Relaxed structures: LiAgO2

In LiAgO2 at 10 GPa, every Ag atom was replaced by Mn, Co or Ni. Each began in the structure of LiAgO2, and the atoms and the lattice relaxed at 10 GPa within its symmetry.

LiMnO2 (C2/m), at 10 GPa, spin-polarized, relaxed in PBEsol (VASP):
{"group": "C2/m", "cell": {"a": 5.227, "b": 2.767, "c": 5.121, "beta": 114.66}, "sites": [["Li", "2d", 0, 0.5, 0.5], ["Mn", "2a", 0, 0, 0], ["O", "4i", 0.2252, 0.5, 0.2417]]}

LiNiO2 (C2/m), at 10 GPa, spin-polarized, relaxed in PBEsol (VASP):
{"group": "C2/m", "cell": {"a": 4.868, "b": 2.811, "c": 4.804, "beta": 109.73}, "sites": [["Li", "2d", 0, 0.5, 0.5], ["Ni", "2a", 0, 0, 0], ["O", "4i", 0.243, 0.5, 0.2287]]}
